Relaxed structures: CdSnZn2O4

Hydrostatic pressure was applied to CdSnZn2O4. The atoms and the lattice relaxed at each pressure.

CdSnZn2O4 (Imm2), unstable to distortion according to a learned potential, relaxed in PBEsol+D3 (SIESTA):
{"group": "Imm2", "cell": {"a": 5.589, "b": 5.628, "c": 7.399}, "sites": [["Cd", "2b", 0, 0.5, 0.6232], ["O", "8e", 0.2469, 0.2591, 0.2528], ["Sn", "2a", 0, 0, 0.8875], ["Zn", "2a", 0, 0, 0.297], ["Zn", "2b", 0, 0.5, 0.1812]]}

CdSnZn2O4 (Imm2), at 2.5 GPa, relaxed in PBE+D3(BJ) (VASP):
{"group": "Imm2", "cell": {"a": 5.623, "b": 5.669, "c": 7.328}, "sites": [["Cd", "2b", 0, 0.5, 0.6234], ["O", "8e", 0.2488, 0.2611, 0.2549], ["Sn", "2a", 0, 0, 0.8852], ["Zn", "2a", 0, 0, 0.2853], ["Zn", "2b", 0, 0.5, 0.1865]]}

CdSnZn2O4 (Imm2), at 2.5 GPa, relaxed in PBEsol+D3 (SIESTA):
{"group": "Imm2", "cell": {"a": 5.568, "b": 5.59, "c": 7.025}, "sites": [["Cd", "2b", 0, 0.5, 0.6134], ["O", "8e", 0.2466, 0.2591, 0.2537], ["Sn", "2a", 0, 0, 0.8933], ["Zn", "2a", 0, 0, 0.3076], ["Zn", "2b", 0, 0.5, 0.1707]]}

CdSnZn2O4 (Imm2), at 5 GPa, relaxed in PBE+D3(BJ) (VASP):
{"group": "Imm2", "cell": {"a": 5.598, "b": 5.629, "c": 7.022}, "sites": [["Cd", "2b", 0, 0.5, 0.6145], ["O", "8e", 0.2486, 0.2611, 0.2559], ["Sn", "2a", 0, 0, 0.8899], ["Zn", "2a", 0, 0, 0.2952], ["Zn", "2b", 0, 0.5, 0.1766]]}

CdSnZn2O4 (Imm2), at 5 GPa, relaxed in PBEsol+D3 (SIESTA):
{"group": "Imm2", "cell": {"a": 5.547, "b": 5.56, "c": 6.754}, "sites": [["Cd", "2b", 0, 0.5, 0.8944], ["O", "8e", 0.2412, 0.254, 0.2458], ["Sn", "2a", 0, 0, 0.1026], ["Zn", "2a", 0, 0, 0.6812], ["Zn", "2b", 0, 0.5, 0.3386]]}

CdSnZn2O4 (Imm2), at 7.5 GPa, relaxed in PBE+D3(BJ) (VASP):
{"group": "Imm2", "cell": {"a": 5.575, "b": 5.589, "c": 6.801}, "sites": [["Cd", "2b", 0, 0.5, 0.6075], ["O", "8e", 0.2481, 0.2611, 0.2566], ["Sn", "2a", 0, 0, 0.8937], ["Zn", "2a", 0, 0, 0.3054], ["Zn", "2b", 0, 0.5, 0.1668]]}

CdSnZn2O4 (Imm2), at 7.5 GPa, relaxed in PBEsol+D3 (SIESTA):
{"group": "Imm2", "cell": {"a": 5.508, "b": 5.542, "c": 6.582}, "sites": [["Cd", "2b", 0, 0.5, 0.8997], ["O", "8e", 0.2413, 0.2546, 0.2454], ["Sn", "2a", 0, 0, 0.0992], ["Zn", "2a", 0, 0, 0.6718], ["Zn", "2b", 0, 0.5, 0.3478]]}
